Crystal record: MoPdSi (F-43m)

MoPdSi was modelled from MoNiSi (F-43m; itself made from NiSi2 by substitution) by replacing Ni by Pd.

Method
The geometry is from PBE (VASP, 450 eV cutoff) under symmetry constraints. Values from the machine-learned potential MACE-MPA-0, r2SCAN (GPAW) and PBEsol (GPAW) follow a separate relaxation.

Computing times, on virtual CPUs of a shared server
Method | k-points | One run
PBE (VASP) | 11×11×11 | not given
PBEsol (GPAW) | 11×11×11 | 72 s on 2 CPUs
r2SCAN (GPAW) | 11×11×11 | 1.8 min on 4 CPUs
MACE-MPA-0 | n/a | under 1 s on 1 CPU
One run is the wall time to compute the 3-atom cell from scratch, at fixed geometry with those k-points, plus any analysis of its bands, orbitals and charges, which differs between methods.

A machine-learned potential finds that this structure, once disturbed, distorts and gains at least 489 meV per atom. The density of states is a broadened average over interpolated bands, and can be 20% or more from the value at the Fermi level itself. The Fermi velocity is from interpolated bands, which at times puts it 10 to 20% too low. Bulk MoPdSi was computed with parallel spins. At its relaxed geometry under PBE, the lower of two antiparallel starts ends about 95 meV per magnetic atom higher, and no other order was tried.

Structure
{"space_group": "F-43m (No. 216)", "abc_angstrom": [5.922, 5.922, 5.922], "angles": [90, 90, 90], "sites": [["Si", "4d", 0.25, 0.25, 0.75], ["Pd", "4a", 0, 0, 0], ["Mo", "4c", 0.25, 0.25, 0.25]]}

Properties
Property | PBE | MACE-MPA-0 | r2SCAN | PBEsol
Formation energy (eV/atom) | 0.284 | 0.120 | n/a | 0.266
Spin moment per atom (μB) | 0.63 | n/a | 0.66 | 0.54
Volume per atom (Å³) | 17.30 | 16.41 | 17.20 | 16.73
Bulk modulus (GPa) | n/a | 181 | n/a | n/a
Density of states at E_F (states/eV per atom) | 0.75 | n/a | 0.42 | 0.96
Highest phonon at Γ (cm⁻¹) | 240 | 272 | n/a | n/a
Mean Fermi velocity (10⁵ m/s) | 1.9 | n/a | 1.9 | 2.0

It has no band gap in PBE, and the states at the Fermi level are mainly Mo d and Pd d.

Stability
At 0 K, PBE finds almost no stiffness against one strain. In PBE it is unstable against its elements.